Relaxed structures: CdO

In CdO, a fraction x of the O atoms was replaced by S. Every composition used one cell of 8 atoms with 4 of these sites, and the atoms and the lattice relaxed.

Cd2SO (P-4m2), relaxed in PBEsol (GPAW):
{"group": "P-4m2", "cell": {"a": 3.873, "c": 5.303}, "sites": [["Cd", "2g", 0, 0.5, 0.2057], ["O", "1a", 0, 0, 0], ["S", "1c", 0.5, 0.5, 0.5]]}
